Computed properties of ZrHf2O6 (C222)

ZrHf2O6 was modelled from GeSi2O6 (C222; itself made from SiO2 by substitution) by replacing Si by Hf, then replacing Ge by Zr.

How was it computed?
We optimised the atoms and lattice with plane-wave PBEsol in VASP, keeping the symmetry. We then ran the hybrid HSE06@PBE (GPAW) and mBJ (VASP) on the result. For comparison we relaxed it with the machine-learned potential MACE-MPA-0.

Computing times, on virtual CPUs of a shared server
Method | k-points | One run
PBEsol (VASP) | 5×5×4 | not given
mBJ (VASP) | 5×5×4 | not given
HSE06@PBE (GPAW) | 3×3×2 | 2.2 min on 4 CPUs
MACE-MPA-0 | n/a | under 1 s on 1 CPU
One run is the wall time to compute the 9-atom cell from scratch, at fixed geometry with those k-points, plus any analysis of its bands, orbitals and charges, which differs between methods.

Where are the atoms?
data_ZrHf2O6
_symmetry_space_group_name_H-M 'C222'
_symmetry_Int_Tables_number 21
_cell_length_a 6.135
_cell_length_b 10.683
_cell_length_c 6.752
_cell_angle_alpha 90
_cell_angle_beta 90
_cell_angle_gamma 90
loop_
_atom_site_label
_atom_site_fract_x
_atom_site_fract_y
_atom_site_fract_z
O1 0 0.2149 0.5
O2 0.3206 0.1079 0.1678
Hf1 0.25 0.25 0.334
Zr1 0 0.5 0

Hf has 4 O at 1.94 Å; Zr has 4 O at 1.96 Å.

What does the calculation predict?
Property | Method and value
Band gap (eV) | PBEsol gives 4.59, HSE06@PBE gives 6.07, mBJ gives 6.38
Formation energy (eV/atom) | PBEsol gives −3.252, MACE-MPA-0 gives −3.351
Volume per atom (Å³) | PBEsol gives 24.58, MACE-MPA-0 gives 25.48
Mean static permittivity | PBEsol gives 4.7
Bulk modulus (GPa) | PBEsol gives 72
Harmonic-mean electron mass (m_e) | PBEsol gives 0.625, mBJ gives 1.299
Long-wavelength refractive index | PBEsol gives 1.65

In PBEsol the gap is indirect; the valence edge is mainly O p; the conduction edge is mainly O s and Hf s.

What is known of its stability?
At 0 K, PBEsol finds no imaginary vibration at the zone centre, though local-orbital PBE in the program SIESTA finds it unstable, with imaginary vibration at the zone centre (down to 40i cm⁻¹).